Relaxed structures from a DFT study of Mn on Al's site in Al2O3 (R-3c)

They can include metastable forms and reference structures, such as a clean host or a free molecule. Learned potentials proposed many of the starting structures, and made any amorphous part.

A periodic cell (Al31MnO48, charge +4), relaxed in r2SCAN:
80
Lattice="-4.7595 -8.2436 0 -9.5189 0 0 -4.7595 -2.7479 -8.6638" pbc="T T T"
Al -9.574 -8.179 -8.478
Al -7.163 -4.205 -8.479
Al -11.815 -4.107 -8.472
Al -14.273 -8.244 -8.429
O -13.313 -9.636 -7.59
O -15.957 -8.382 -7.593
O -11.178 -8.383 -7.576
O -8.801 -6.769 -7.591
O -13.555 -6.716 -7.592
O -10.975 -5.481 -7.59
O -6.185 -5.492 -7.574
O -8.773 -4.243 -7.594
O -11.186 -2.611 -7.576
O -8.738 -9.693 -7.535
O -13.544 -4.075 -7.528
O -6.256 -2.716 -7.544
Al -7.168 -6.882 -6.739
Al -11.892 -6.837 -6.738
Al -9.487 -2.773 -6.741
Mn -4.748 -2.745 -6.709
Al -9.518 -5.498 -6.252
Al -16.548 -9.601 -6.221
Al -11.958 -9.534 -6.217
Al -14.315 -5.587 -6.219
O -7.894 -8.179 -5.458
O -12.648 -5.564 -5.455
O -8.004 -2.752 -5.464
O -10.267 -9.766 -5.417
O -14.949 -9.739 -5.404
O -12.647 -8.085 -5.405
O -15.229 -6.912 -5.407
O -10.45 -6.871 -5.42
O -7.861 -5.622 -5.42
O -10.238 -3.997 -5.422
O -5.455 -4.01 -5.426
O -12.827 -2.719 -5.44
Al -9.503 -8.21 -4.56
Al -11.874 -4.149 -4.558
Al -7.174 -4.132 -4.558
Al -14.276 -8.243 -4.54
Al -11.895 -6.882 -4.076
Al -7.127 -6.864 -4.073
Al -9.528 -2.746 -4.071
Al -4.767 -2.751 -3.991
O -10.975 -8.259 -3.255
O -8.774 -6.991 -3.254
O -11.18 -5.396 -3.253
O -6.402 -5.377 -3.258
O -8.598 -4.109 -3.254
O -3.833 -4.128 -3.26
O -11.178 -2.861 -3.258
O -6.418 -2.866 -3.251
O -4.024 -1.262 -3.26
O -6.217 -8.254 -3.235
O -13.552 -6.979 -3.236
O -8.783 -1.262 -3.235
Al -9.516 -5.498 -2.436
Al -4.756 -5.491 -2.437
Al -7.135 -1.383 -2.432
Al -2.381 -1.382 -2.434
Al -14.278 -8.244 -1.922
Al -9.496 -8.246 -1.927
Al -11.908 -4.14 -1.928
Al -7.148 -4.101 -1.928
O -7.834 -8.368 -1.058
O -10.203 -6.767 -1.093
O -12.843 -5.52 -1.06
O -8.074 -5.457 -1.094
O -10.273 -4.269 -1.093
O -5.497 -4.232 -1.101
O -7.876 -2.603 -1.055
O -3.106 -2.65 -1.1
O -5.672 -1.367 -1.099
O -12.637 -8.324 -1.032
O -5.511 -6.785 -1.033
O -10.403 -1.382 -1.034
Al -11.816 -6.847 -0.315
Al -7.196 -6.813 -0.311
Al -9.539 -2.829 -0.31
Al -4.758 -2.749 -0.251

A periodic cell (Al31MnO48, charge +4, atomic moments summing to 3.8 μB), relaxed in r2SCAN:
80
Lattice="-4.7595 -8.2436 0 -9.5189 0 0 -4.7595 -2.7479 -8.6638" pbc="T T T"
Al -14.272 -8.251 -8.424
Al -9.551 -8.221 -8.434
Al -7.141 -4.178 -8.443
Al -11.855 -4.111 -8.433
O -13.327 -9.625 -7.589
O -8.644 -9.636 -7.57
O -15.94 -8.37 -7.597
O -11.182 -8.363 -7.578
O -8.792 -6.763 -7.582
O -13.552 -6.74 -7.591
O -10.969 -5.488 -7.583
O -6.199 -5.505 -7.577
O -13.529 -4.175 -7.562
O -8.777 -4.234 -7.596
O -6.353 -2.686 -7.577
O -11.162 -2.625 -7.571
Al -7.142 -6.877 -6.75
Al -9.496 -2.753 -6.753
Al -11.894 -6.855 -6.749
Mn -4.759 -2.751 -6.699
Al -16.616 -9.612 -6.252
Al -14.292 -5.54 -6.25
Al -9.525 -5.504 -6.257
Al -11.929 -9.564 -6.245
O -14.988 -9.73 -5.413
O -10.266 -9.743 -5.408
O -12.642 -8.114 -5.405
O -7.87 -8.148 -5.426
O -15.214 -6.885 -5.416
O -10.447 -6.872 -5.421
O -12.635 -5.596 -5.432
O -7.867 -5.605 -5.421
O -10.244 -4.008 -5.412
O -5.467 -4.018 -5.411
O -12.827 -2.727 -5.414
O -8.039 -2.743 -5.443
Al -14.279 -8.237 -4.563
Al -9.508 -8.221 -4.574
Al -11.895 -4.14 -4.57
Al -7.155 -4.117 -4.573
Al -11.889 -6.878 -4.097
Al -7.131 -6.876 -4.089
Al -9.521 -2.751 -4.09
Al -4.754 -2.747 -4.028
O -10.963 -8.251 -3.264
O -8.777 -6.981 -3.257
O -6.398 -5.382 -3.265
O -8.589 -4.115 -3.253
O -11.171 -2.857 -3.265
O -6.203 -8.248 -3.237
O -13.542 -6.984 -3.248
O -11.171 -5.39 -3.25
O -3.831 -4.128 -3.246
O -6.411 -2.862 -3.248
O -8.777 -1.27 -3.233
O -4.02 -1.259 -3.24
Al -9.514 -5.498 -2.42
Al -4.76 -5.495 -2.409
Al -7.123 -1.363 -2.413
Al -2.371 -1.379 -2.414
Al -14.284 -8.25 -1.904
Al -9.507 -8.252 -1.923
Al -11.911 -4.138 -1.924
Al -7.144 -4.111 -1.922
O -7.85 -8.361 -1.071
O -12.626 -8.343 -1.081
O -10.23 -6.769 -1.088
O -5.505 -6.768 -1.066
O -12.839 -5.512 -1.071
O -8.072 -5.477 -1.097
O -10.263 -4.252 -1.099
O -5.498 -4.232 -1.087
O -3.111 -2.651 -1.086
O -7.88 -2.619 -1.058
O -10.429 -1.389 -1.065
O -5.683 -1.37 -1.088
Al -11.865 -6.864 -0.274
Al -7.168 -6.832 -0.277
Al -9.54 -2.793 -0.269
Al -4.764 -2.746 -0.252

A periodic cell (Al31MnO48, charge +2, atomic moments summing to 2 μB), relaxed in r2SCAN:
80
Lattice="-4.7595 -8.2436 0 -9.5189 0 0 -4.7595 -2.7479 -8.6638" pbc="T T T"
Al -14.277 -8.24 -8.427
Al -9.53 -8.236 -8.432
Al -11.879 -4.117 -8.432
Al -7.135 -4.149 -8.441
O -13.346 -9.618 -7.586
O -8.602 -9.613 -7.564
O -15.933 -8.359 -7.593
O -11.175 -8.36 -7.579
O -8.79 -6.758 -7.582
O -13.544 -6.75 -7.587
O -10.97 -5.49 -7.581
O -6.206 -5.496 -7.581
O -13.54 -4.238 -7.576
O -8.782 -4.233 -7.593
O -6.404 -2.651 -7.572
O -11.17 -2.628 -7.578
Al -11.89 -6.861 -6.742
Al -7.141 -6.87 -6.743
Al -9.509 -2.759 -6.746
Mn -4.757 -2.753 -6.683
Al -16.625 -9.603 -6.266
Al -11.927 -9.595 -6.256
Al -14.274 -5.534 -6.266
Al -9.516 -5.502 -6.256
O -15 -9.733 -5.414
O -10.261 -9.738 -5.406
O -12.631 -8.132 -5.406
O -7.862 -8.14 -5.423
O -15.2 -6.879 -5.419
O -10.44 -6.877 -5.42
O -12.627 -5.614 -5.418
O -7.863 -5.612 -5.419
O -10.246 -4.015 -5.416
O -5.469 -4.023 -5.407
O -8.053 -2.753 -5.435
O -12.818 -2.737 -5.409
Al -14.282 -8.241 -4.564
Al -9.501 -8.225 -4.57
Al -11.891 -4.148 -4.567
Al -7.167 -4.119 -4.567
Al -11.893 -6.882 -4.092
Al -7.124 -6.864 -4.094
Al -9.524 -2.746 -4.094
Al -4.755 -2.746 -4.03
O -10.967 -8.25 -3.256
O -13.551 -6.976 -3.251
O -8.781 -6.978 -3.257
O -11.17 -5.386 -3.251
O -6.402 -5.375 -3.253
O -8.596 -4.115 -3.257
O -11.174 -2.86 -3.265
O -8.785 -1.265 -3.251
O -6.21 -8.238 -3.248
O -3.829 -4.122 -3.245
O -6.41 -2.859 -3.247
O -4.022 -1.255 -3.248
Al -9.515 -5.495 -2.415
Al -4.752 -5.494 -2.414
Al -7.141 -1.371 -2.409
Al -2.366 -1.371 -2.417
Al -14.281 -8.244 -1.92
Al -9.513 -8.248 -1.926
Al -11.901 -4.128 -1.922
Al -7.141 -4.117 -1.923
O -12.63 -8.354 -1.085
O -7.863 -8.357 -1.081
O -10.241 -6.762 -1.089
O -5.496 -6.769 -1.063
O -12.828 -5.507 -1.079
O -8.067 -5.491 -1.092
O -10.249 -4.242 -1.09
O -5.488 -4.242 -1.086
O -7.867 -2.634 -1.079
O -3.107 -2.641 -1.081
O -10.439 -1.383 -1.092
O -5.683 -1.376 -1.084
Al -11.882 -6.875 -0.263
Al -7.158 -6.851 -0.262
Al -9.525 -2.756 -0.26
Al -4.763 -2.749 -0.241

A periodic cell (Al31MnO48, atomic moments summing to 3.9 μB), relaxed in r2SCAN:
80
Lattice="-4.7595 -8.2436 0 -9.5189 0 0 -4.7595 -2.7479 -8.6638" pbc="T T T"
Al -14.285 -8.236 -8.424
Al -9.529 -8.237 -8.432
Al -11.876 -4.12 -8.437
Al -7.161 -4.13 -8.434
O -13.395 -9.596 -7.58
O -8.561 -9.58 -7.592
O -15.925 -8.35 -7.58
O -11.173 -8.356 -7.586
O -13.546 -6.754 -7.584
O -8.79 -6.759 -7.584
O -10.977 -5.501 -7.586
O -6.213 -5.49 -7.581
O -13.52 -4.258 -7.593
O -8.807 -4.24 -7.587
O -11.171 -2.639 -7.575
O -6.555 -2.627 -7.617
Mn -4.762 -2.751 -6.758
Al -11.894 -6.871 -6.743
Al -7.138 -6.871 -6.744
Al -9.518 -2.749 -6.74
Al -11.919 -9.621 -6.28
Al -14.27 -5.512 -6.256
Al -9.515 -5.497 -6.26
Al -16.646 -9.625 -6.237
O -14.994 -9.73 -5.408
O -10.254 -9.729 -5.425
O -12.624 -8.133 -5.418
O -7.865 -8.13 -5.418
O -15.195 -6.875 -5.415
O -10.436 -6.873 -5.42
O -12.62 -5.607 -5.414
O -7.861 -5.605 -5.42
O -10.235 -4.017 -5.409
O -5.471 -4.039 -5.392
O -8.058 -2.749 -5.413
O -12.733 -2.717 -5.301
Al -14.272 -8.246 -4.571
Al -9.509 -8.238 -4.576
Al -11.873 -4.133 -4.553
Al -7.141 -4.121 -4.57
Al -11.896 -6.874 -4.095
Al -7.134 -6.871 -4.094
Al -4.727 -2.756 -4.09
Al -9.513 -2.747 -4.087
O -10.975 -8.25 -3.26
O -6.213 -8.246 -3.251
O -8.788 -6.977 -3.259
O -6.396 -2.862 -3.258
O -13.545 -6.985 -3.249
O -11.162 -5.393 -3.248
O -6.405 -5.388 -3.249
O -8.59 -4.123 -3.249
O -3.828 -4.132 -3.235
O -11.141 -2.869 -3.212
O -8.784 -1.262 -3.247
O -4.035 -1.258 -3.249
Al -9.514 -5.498 -2.41
Al -4.754 -5.502 -2.408
Al -7.135 -1.38 -2.417
Al -2.379 -1.374 -2.414
Al -14.276 -8.245 -1.92
Al -9.524 -8.246 -1.936
Al -11.896 -4.124 -1.919
Al -7.135 -4.124 -1.929
O -12.622 -8.355 -1.081
O -7.883 -8.359 -1.112
O -10.248 -6.761 -1.093
O -5.49 -6.762 -1.079
O -12.818 -5.498 -1.085
O -8.063 -5.495 -1.089
O -10.247 -4.239 -1.079
O -5.489 -4.235 -1.085
O -7.867 -2.639 -1.092
O -3.111 -2.64 -1.082
O -10.441 -1.368 -1.074
O -5.681 -1.378 -1.089
Al -7.162 -6.879 -0.255
Al -9.521 -2.752 -0.254
Al -11.887 -6.865 -0.245
Al -4.761 -2.752 -0.243

A periodic cell (Al31MnO48, charge -2, atomic moments summing to 3.9 μB), relaxed in r2SCAN:
80
Lattice="-4.7595 -8.2436 0 -9.5189 0 0 -4.7595 -2.7479 -8.6638" pbc="T T T"
Al -14.275 -8.245 -8.416
Al -9.517 -8.213 -8.432
Al -11.868 -4.137 -8.431
Al -7.164 -4.141 -8.432
O -13.415 -9.59 -7.571
O -8.446 -9.38 -7.6
O -11.167 -8.354 -7.577
O -15.869 -8.316 -7.571
O -13.541 -6.826 -7.572
O -8.774 -6.729 -7.583
O -10.958 -5.523 -7.582
O -6.217 -5.499 -7.576
O -13.415 -4.483 -7.6
O -8.818 -4.236 -7.583
O -11.165 -2.636 -7.577
O -6.688 -2.628 -7.603
Mn -4.758 -2.748 -7.278
Al -11.91 -6.884 -6.727
Al -7.121 -6.877 -6.727
Al -9.519 -2.732 -6.727
Al -9.517 -5.496 -6.259
Al -16.693 -9.633 -6.238
Al -11.864 -9.644 -6.238
Al -14.271 -5.456 -6.237
O -15.009 -9.725 -5.392
O -12.63 -8.143 -5.392
O -7.855 -8.113 -5.39
O -15.19 -6.872 -5.391
O -10.434 -6.863 -5.409
O -12.613 -5.63 -5.391
O -7.874 -5.61 -5.408
O -10.242 -4.02 -5.409
O -8.081 -2.75 -5.391
O -10.309 -9.659 -5.328
O -5.517 -4.106 -5.327
O -12.722 -2.73 -5.329
Al -9.52 -8.245 -4.567
Al -11.894 -4.12 -4.566
Al -7.136 -4.127 -4.566
Al -14.276 -8.246 -4.527
Al -4.757 -2.75 -4.277
Al -11.902 -6.875 -4.083
Al -7.13 -6.876 -4.082
Al -9.516 -2.743 -4.082
O -8.791 -6.972 -3.251
O -11.157 -5.387 -3.251
O -8.601 -4.132 -3.25
O -3.829 -4.119 -3.257
O -6.406 -2.867 -3.256
O -4.035 -1.26 -3.257
O -10.977 -8.219 -3.219
O -6.213 -8.243 -3.222
O -13.545 -6.985 -3.224
O -6.43 -5.4 -3.219
O -11.142 -2.871 -3.219
O -8.792 -1.263 -3.222
Al -9.517 -5.498 -2.4
Al -4.752 -5.483 -2.424
Al -7.127 -1.387 -2.424
Al -2.393 -1.379 -2.424
Al -9.529 -8.252 -1.942
Al -11.897 -4.109 -1.942
Al -7.124 -4.128 -1.941
Al -14.275 -8.243 -1.768
O -12.547 -8.355 -1.096
O -7.892 -8.36 -1.122
O -10.242 -6.756 -1.086
O -5.528 -6.695 -1.095
O -12.806 -5.473 -1.123
O -8.065 -5.494 -1.087
O -10.244 -4.242 -1.086
O -5.481 -4.218 -1.083
O -7.853 -2.659 -1.121
O -3.125 -2.644 -1.083
O -10.475 -1.441 -1.095
O -5.666 -1.387 -1.083
Al -7.181 -6.879 -0.229
Al -11.883 -6.83 -0.228
Al -9.49 -2.782 -0.228
Al -4.758 -2.749 -0.237

A periodic cell (Al31MnO48, charge -1, atomic moments summing to 4.7 μB), relaxed in r2SCAN:
80
Lattice="-4.7595 -8.2436 0 -9.5189 0 0 -4.7595 -2.7479 -8.6638" pbc="T T T"
Al -14.276 -8.244 -8.419
Al -9.512 -8.217 -8.432
Al -11.874 -4.14 -8.433
Al -7.163 -4.134 -8.432
O -13.399 -9.599 -7.575
O -8.482 -9.45 -7.623
O -11.16 -8.359 -7.58
O -15.886 -8.327 -7.576
O -13.542 -6.808 -7.575
O -8.776 -6.737 -7.586
O -10.962 -5.518 -7.586
O -6.215 -5.49 -7.58
O -13.456 -4.417 -7.623
O -8.812 -4.234 -7.586
O -11.174 -2.641 -7.58
O -6.611 -2.624 -7.624
Mn -4.757 -2.749 -6.93
Al -11.901 -6.881 -6.738
Al -7.125 -6.871 -6.738
Al -9.522 -2.74 -6.737
Al -16.669 -9.618 -6.251
Al -11.891 -9.631 -6.25
Al -14.268 -5.486 -6.251
Al -9.517 -5.497 -6.26
O -15.004 -9.729 -5.406
O -12.629 -8.135 -5.406
O -7.864 -8.121 -5.405
O -15.196 -6.874 -5.407
O -10.436 -6.868 -5.413
O -12.614 -5.619 -5.404
O -7.87 -5.61 -5.413
O -10.245 -4.016 -5.413
O -8.072 -2.754 -5.404
O -10.309 -9.683 -5.331
O -5.496 -4.093 -5.331
O -12.744 -2.718 -5.332
Al -14.276 -8.245 -4.574
Al -9.523 -8.244 -4.567
Al -11.893 -4.119 -4.566
Al -7.135 -4.129 -4.567
Al -4.756 -2.749 -4.171
Al -11.898 -6.87 -4.091
Al -7.138 -6.873 -4.092
Al -9.515 -2.749 -4.091
O -8.794 -6.976 -3.254
O -11.16 -5.382 -3.255
O -8.596 -4.132 -3.255
O -10.99 -8.225 -3.217
O -6.214 -8.246 -3.245
O -13.548 -6.982 -3.244
O -6.418 -5.408 -3.217
O -3.827 -4.115 -3.246
O -11.141 -2.857 -3.217
O -6.405 -2.872 -3.246
O -8.787 -1.262 -3.245
O -4.039 -1.259 -3.246
Al -9.516 -5.497 -2.407
Al -4.746 -5.489 -2.413
Al -7.135 -1.39 -2.413
Al -2.389 -1.37 -2.413
Al -14.276 -8.245 -1.918
Al -9.53 -8.247 -1.937
Al -11.892 -4.11 -1.937
Al -7.129 -4.133 -1.937
O -12.631 -8.358 -1.065
O -7.888 -8.356 -1.119
O -10.247 -6.756 -1.088
O -5.484 -6.765 -1.065
O -12.806 -5.478 -1.12
O -8.062 -5.5 -1.088
O -10.242 -4.237 -1.088
O -5.481 -4.235 -1.082
O -7.856 -2.659 -1.12
O -3.11 -2.634 -1.082
O -10.436 -1.37 -1.065
O -5.681 -1.38 -1.082
Al -7.166 -6.88 -0.241
Al -11.889 -6.841 -0.24
Al -9.494 -2.77 -0.241
Al -4.757 -2.749 -0.239

A periodic cell (Al31MnO48, charge +1, atomic moments summing to 2.9 μB), relaxed in r2SCAN:
80
Lattice="-4.7595 -8.2436 0 -9.5189 0 0 -4.7595 -2.7479 -8.6638" pbc="T T T"
Al -14.276 -8.246 -8.428
Al -9.533 -8.232 -8.436
Al -11.877 -4.116 -8.436
Al -7.14 -4.143 -8.436
O -13.346 -9.626 -7.588
O -8.614 -9.624 -7.566
O -15.936 -8.359 -7.59
O -11.171 -8.364 -7.581
O -8.791 -6.763 -7.585
O -13.545 -6.75 -7.59
O -10.975 -5.493 -7.586
O -6.206 -5.496 -7.581
O -13.541 -4.217 -7.565
O -8.783 -4.236 -7.585
O -6.393 -2.651 -7.567
O -11.173 -2.631 -7.581
Al -11.89 -6.866 -6.744
Al -7.144 -6.868 -6.744
Al -9.515 -2.757 -6.744
Mn -4.756 -2.75 -6.677
Al -16.628 -9.603 -6.261
Al -11.923 -9.602 -6.261
Al -14.277 -5.53 -6.261
Al -9.517 -5.497 -6.26
O -14.998 -9.73 -5.418
O -10.26 -9.737 -5.407
O -12.63 -8.127 -5.418
O -7.867 -8.139 -5.423
O -15.201 -6.878 -5.418
O -10.439 -6.872 -5.419
O -12.629 -5.604 -5.423
O -7.864 -5.608 -5.42
O -10.247 -4.011 -5.42
O -5.473 -4.019 -5.407
O -12.818 -2.733 -5.408
O -8.053 -2.748 -5.423
Al -14.276 -8.245 -4.566
Al -9.502 -8.223 -4.566
Al -11.884 -4.146 -4.566
Al -7.163 -4.122 -4.566
Al -11.898 -6.878 -4.093
Al -7.13 -6.869 -4.092
Al -9.522 -2.745 -4.092
Al -4.758 -2.749 -4.029
O -10.968 -8.253 -3.262
O -8.78 -6.982 -3.25
O -11.171 -5.393 -3.25
O -6.405 -5.376 -3.262
O -8.599 -4.117 -3.25
O -11.177 -2.863 -3.261
O -6.215 -8.244 -3.249
O -13.546 -6.983 -3.249
O -3.835 -4.13 -3.25
O -6.414 -2.859 -3.248
O -8.789 -1.264 -3.249
O -4.021 -1.261 -3.249
Al -9.517 -5.497 -2.416
Al -4.761 -5.505 -2.412
Al -7.142 -1.369 -2.412
Al -2.369 -1.375 -2.412
Al -14.276 -8.245 -1.923
Al -9.509 -8.246 -1.922
Al -11.901 -4.13 -1.922
Al -7.14 -4.116 -1.922
O -12.625 -8.353 -1.079
O -7.856 -8.357 -1.076
O -10.236 -6.762 -1.089
O -5.49 -6.761 -1.08
O -12.824 -5.506 -1.076
O -8.062 -5.488 -1.089
O -10.252 -4.242 -1.089
O -5.488 -4.233 -1.088
O -7.87 -2.629 -1.076
O -3.106 -2.641 -1.088
O -10.435 -1.378 -1.079
O -5.677 -1.374 -1.088
Al -11.878 -6.872 -0.265
Al -7.144 -6.855 -0.265
Al -9.527 -2.765 -0.265
Al -4.757 -2.749 -0.244

A periodic cell (Al31MnO48, charge +3, atomic moments summing to 1.1 μB), relaxed in r2SCAN:
80
Lattice="-4.7595 -8.2436 0 -9.5189 0 0 -4.7595 -2.7479 -8.6638" pbc="T T T"
Al -14.275 -8.248 -8.422
Al -9.539 -8.228 -8.439
Al -7.147 -4.173 -8.441
Al -11.865 -4.11 -8.441
O -13.328 -9.626 -7.589
O -8.636 -9.628 -7.569
O -15.937 -8.367 -7.591
O -11.177 -8.366 -7.58
O -8.792 -6.762 -7.583
O -13.55 -6.745 -7.589
O -10.971 -5.485 -7.586
O -6.2 -5.504 -7.582
O -13.525 -4.192 -7.554
O -8.78 -4.237 -7.588
O -6.36 -2.687 -7.591
O -11.166 -2.622 -7.578
Al -11.892 -6.853 -6.748
Al -7.147 -6.871 -6.744
Al -9.505 -2.756 -6.75
Mn -4.76 -2.753 -6.69
Al -16.618 -9.609 -6.258
Al -14.289 -5.546 -6.251
Al -9.522 -5.501 -6.258
Al -11.928 -9.567 -6.248
O -14.99 -9.735 -5.411
O -10.27 -9.738 -5.402
O -12.636 -8.117 -5.41
O -7.867 -8.143 -5.429
O -15.21 -6.887 -5.412
O -10.447 -6.872 -5.42
O -12.633 -5.6 -5.431
O -7.869 -5.609 -5.421
O -10.245 -4.005 -5.417
O -5.471 -4.027 -5.404
O -12.821 -2.727 -5.406
O -8.041 -2.745 -5.447
Al -14.277 -8.239 -4.562
Al -9.5 -8.22 -4.574
Al -11.894 -4.143 -4.573
Al -7.162 -4.12 -4.566
Al -11.897 -6.876 -4.095
Al -7.126 -6.864 -4.09
Al -9.529 -2.75 -4.085
Al -4.76 -2.748 -4.03
O -10.972 -8.251 -3.262
O -8.778 -6.983 -3.252
O -11.169 -5.387 -3.25
O -6.403 -5.378 -3.259
O -8.593 -4.111 -3.255
O -11.172 -2.857 -3.254
O -8.782 -1.267 -3.253
O -6.211 -8.247 -3.243
O -13.547 -6.979 -3.247
O -3.828 -4.122 -3.245
O -6.412 -2.86 -3.243
O -4.025 -1.256 -3.244
Al -9.512 -5.49 -2.421
Al -4.758 -5.494 -2.418
Al -7.137 -1.372 -2.412
Al -2.379 -1.37 -2.42
Al -9.516 -8.251 -1.923
Al -14.268 -8.239 -1.922
Al -11.907 -4.133 -1.921
Al -7.137 -4.117 -1.922
O -7.858 -8.364 -1.076
O -12.625 -8.344 -1.076
O -10.235 -6.763 -1.089
O -5.502 -6.771 -1.074
O -12.832 -5.51 -1.076
O -8.07 -5.486 -1.09
O -10.257 -4.248 -1.092
O -5.49 -4.241 -1.084
O -7.873 -2.629 -1.071
O -3.108 -2.641 -1.084
O -10.414 -1.382 -1.067
O -5.683 -1.376 -1.082
Al -11.87 -6.863 -0.274
Al -7.159 -6.844 -0.275
Al -9.525 -2.79 -0.26
Al -4.765 -2.753 -0.243

A periodic cell (Al75MnO114, atomic moments summing to 3.9 μB), relaxed in r2SCAN:
190
Lattice="7.1392 9.6176 4.3319 11.8987 -1.3739 -4.3319 -4.7595 10.9915 -4.3319" pbc="T T T"
O 7.897 8.098 -7.592
O 5.331 9.741 -7.621
O 8.104 11.044 -7.594
Mn 7.133 9.618 -6.756
Al 7.145 6.852 -6.253
Al 4.731 10.99 -6.28
Al 9.536 10.987 -6.234
O 8.788 4.235 -5.415
O 6.216 5.492 -5.414
O 10.978 5.495 -5.415
O 4.03 6.762 -5.415
O 8.795 6.761 -5.411
O 6.423 8.323 -5.386
O 1.647 8.353 -5.415
O 11.183 8.352 -5.407
O 3.831 9.616 -5.414
O 1.644 10.881 -5.411
O 6.399 10.883 -5.418
O 11.189 10.882 -5.41
O 4.027 12.476 -5.416
O 8.792 12.478 -5.412
O 6.218 13.737 -5.415
O 10.977 13.739 -5.413
O 8.787 14.999 -5.416
O 8.682 9.648 -5.301
Al 7.139 4.123 -4.57
Al 11.899 4.124 -4.573
Al 0.003 8.24 -4.572
Al 4.753 8.248 -4.565
Al 2.379 12.364 -4.573
Al 7.146 12.373 -4.567
Al 11.904 12.368 -4.571
Al 9.508 16.483 -4.574
Al 9.545 8.236 -4.547
Al 11.885 1.385 -4.102
Al 4.758 5.497 -4.091
Al 9.518 5.493 -4.09
Al -2.357 9.619 -4.101
Al 2.378 9.619 -4.094
Al 7.17 9.61 -4.079
Al 11.906 9.619 -4.084
Al 4.759 13.736 -4.093
Al 9.522 13.739 -4.09
Al 11.867 17.855 -4.104
O 10.241 1.262 -3.251
O 12.625 2.861 -3.252
O 5.498 9.506 -3.253
O 5.684 12.363 -3.253
O 10.223 17.743 -3.255
O 8.014 0.024 -3.247
O 7.864 2.864 -3.25
O 5.679 4.124 -3.248
O 10.438 4.119 -3.249
O 3.108 5.387 -3.249
O 7.868 5.385 -3.247
O 12.627 5.383 -3.249
O 0.731 6.98 -3.249
O 5.488 6.98 -3.246
O 10.251 6.973 -3.243
O -1.453 8.242 -3.25
O 3.303 8.246 -3.248
O 8.07 8.236 -3.227
O 12.822 8.239 -3.249
O 0.731 9.505 -3.249
O 10.275 9.497 -3.212
O -1.649 11.1 -3.24
O 3.111 11.101 -3.25
O 7.866 11.11 -3.238
O 12.63 11.109 -3.247
O 0.925 12.365 -3.248
O 10.442 12.364 -3.248
O -1.635 13.632 -3.243
O 3.11 13.628 -3.249
O 7.869 13.629 -3.248
O 12.628 13.632 -3.249
O 5.486 15.221 -3.248
O 10.247 15.224 -3.249
O 15.008 15.222 -3.248
O 8.052 16.483 -3.249
O 12.821 16.496 -3.246
Al 9.516 2.745 -2.408
Al 14.277 2.745 -2.408
Al 4.756 2.751 -2.405
Al -2.375 6.87 -2.406
Al 2.381 6.87 -2.407
Al 7.14 6.868 -2.401
Al 11.899 6.866 -2.403
Al 0.006 10.99 -2.402
Al 4.763 10.989 -2.409
Al 9.523 10.988 -2.401
Al 14.276 10.991 -2.408
Al 2.38 15.112 -2.405
Al 7.136 15.112 -2.406
Al 11.897 15.117 -2.407
Al 9.508 19.236 -2.41
Al 4.757 0.002 -1.926
Al 2.379 4.124 -1.927
Al 7.139 4.122 -1.925
Al 11.897 4.12 -1.927
Al 0.003 8.243 -1.925
Al 4.762 8.243 -1.923
Al 9.521 8.241 -1.911
Al 14.266 8.243 -1.935
Al 2.383 12.364 -1.926
Al 7.142 12.364 -1.922
Al 11.896 12.368 -1.923
Al 16.655 12.366 -1.926
Al -0.003 16.486 -1.926
Al 4.759 16.486 -1.925
Al 9.515 16.487 -1.928
O 4.032 1.487 -1.08
O 6.217 2.749 -1.082
O 1.457 2.752 -1.088
O -0.732 4.014 -1.085
O 4.03 4.011 -1.083
O 8.79 4.008 -1.083
O 1.65 5.608 -1.084
O 6.41 5.607 -1.081
O 11.167 5.602 -1.081
O 15.921 5.604 -1.085
O 3.839 6.868 -1.084
O 8.597 6.866 -1.074
O 13.35 6.867 -1.085
O 1.652 8.13 -1.087
O 6.41 8.131 -1.078
O 11.169 8.126 -1.073
O 15.905 8.129 -1.112
O 4.033 9.729 -1.086
O 8.788 9.729 -1.075
O 13.539 9.731 -1.089
O 1.464 10.991 -1.083
O 6.217 10.991 -1.082
O 10.975 10.997 -1.076
O 15.726 10.995 -1.087
O 4.034 12.255 -1.085
O 8.791 12.256 -1.079
O 13.546 12.258 -1.081
O 6.41 13.849 -1.083
O 1.655 13.851 -1.083
O 11.168 13.854 -1.083
O 3.838 15.114 -1.081
O 8.596 15.114 -1.083
O 1.648 16.375 -1.082
O 6.409 16.375 -1.082
O 4.029 17.972 -1.085
O 6.218 19.234 -1.082
Al 16.626 9.611 -0.253
Al 2.372 17.857 -0.251
Al 2.39 1.385 -0.239
Al 4.759 5.496 -0.241
Al 9.518 5.492 -0.238
Al 2.381 9.615 -0.245
Al 7.137 9.618 -0.237
Al 11.893 9.617 -0.24
Al 4.759 13.739 -0.241
Al 9.518 13.741 -0.24
Al 4.766 2.75 0.243
Al 2.378 6.868 0.238
Al 7.138 6.869 0.245
Al 11.894 6.868 0.243
Al 4.758 10.993 0.239
Al 9.517 10.994 0.244
Al 14.261 11.002 0.239
Al 2.38 15.111 0.241
Al 7.139 15.113 0.241
O 5.491 4.235 1.084
O 3.3 5.495 1.083
O 8.059 5.494 1.086
O 5.486 6.759 1.085
O 10.245 6.756 1.086
O 3.105 8.351 1.073
O 7.865 8.355 1.087
O 12.618 8.355 1.084
O 5.679 9.619 1.082
O 10.435 9.617 1.087
O 3.105 10.882 1.075
O 7.866 10.881 1.087
O 12.615 10.884 1.083
O 5.487 12.477 1.084
O 10.245 12.48 1.085
O 3.301 13.74 1.082
O 8.059 13.741 1.082
O 5.488 15.002 1.083
Al 4.751 8.247 1.919
Al 9.515 8.243 1.925
Al 7.138 12.366 1.924
Al 7.136 9.62 2.411
O 6.211 8.248 3.254
O 8.79 9.51 3.258
O 6.404 11.102 3.255
